Computed properties of Ca2RuBiO6 (C2/m)

This crystal was derived from Ca2FeBiO6 (C2/m) by replacing Fe by Ru.

Method
VASP relaxed the cell in r2SCAN, with PBE PAW potentials (O, Ca_sv, Ru_pv, Bi_d), a 520 eV cutoff, Gaussian smearing of 0.1 eV. That geometry also served for the hybrid HSE06 (VASP). A copy was also relaxed with PBEsol (VASP).

Computing times, on virtual CPUs of a shared Intel Xeon server
Method | k-points | One run
r2SCAN (VASP) | 7×7×6 | not given
r2SCAN (GPAW) | 7×7×6 | 11 min on 8 CPUs
PBEsol (VASP) | 7×7×6 | not given
MS-B86bl (VASP) | 7×7×6 | not given
LAK (VASP) | 7×7×6 | not given
HSE12 (VASP) | 4×4×4 | not given
HSE06 (VASP) | 6×6×6 | not given
PBEsol+DMFT (w2dynamics) | 8×8×8 | not given
One run is the wall time to compute the 10-atom cell from scratch, at fixed geometry with those k-points, plus any analysis of its bands, orbitals and charges, which differs between methods. HSE06 (VASP) takes its exact exchange from every second k-point along each axis. DMFT's k-points and times are for primitive cells, which can have fewer atoms, and one run covers its bands and all the iterations of its loop.

A machine-learned potential finds that this structure, once disturbed, distorts and gains at least 32 meV per atom. Spin-orbit coupling is left out of the properties listed below, though the crystal holds Bi. The spins were started parallel, and another order may lie lower.

Structure
data_Ca2RuBiO6
_symmetry_space_group_name_H-M 'C2/m'
_symmetry_Int_Tables_number 12
_cell_length_a 9.748
_cell_length_b 5.761
_cell_length_c 5.754
_cell_angle_alpha 90
_cell_angle_beta 123.06
_cell_angle_gamma 90
loop_
_atom_site_label
_atom_site_fract_x
_atom_site_fract_y
_atom_site_fract_z
O1 0.2793 0 0.1515
O2 0.0735 0.2632 0.3478
Ca1 0.245 0 0.7145
Ru1 0 0.5 0.5
Bi1 0 0 0

Stability
At 0 K, the machine-learned potential PET-OMat-S finds it unstable, with imaginary vibration in a supercell of 80 atoms (down to 117i cm⁻¹).

Properties
Band gap (eV): r2SCAN gives 0.32, HSE06 gives 0.85, PBEsol gives 0.00
Formation energy (eV/atom): r2SCAN gives −2.044, PBEsol gives −1.907
Spin moment per atom (μB): r2SCAN gives 0.30, HSE06 gives 0.30, PBEsol gives 0.28
Volume per atom (Å³): r2SCAN gives 13.54, PBEsol gives 13.31

In r2SCAN the valence edge is mainly O p and Bi s; the conduction edge is mainly Ru d. The hybrid HSE12 in the program VASP disagrees on the band gap, giving 1.14 eV. Dynamical mean-field theory (PBEsol+DMFT in w2dynamics; U = 4.8 eV and J = 0.62 eV on Ru d; a static U of 8 eV on O p) describes the paramagnet at 600 K. Such results depend on U and J, and a gap is typically 0.6 eV off. The paramagnet is an insulator, whose states are 29% Ru d just below the gap and 75% just above. It has a gap of about 0.9 eV and unscreened d moments of up to 2.4 μB.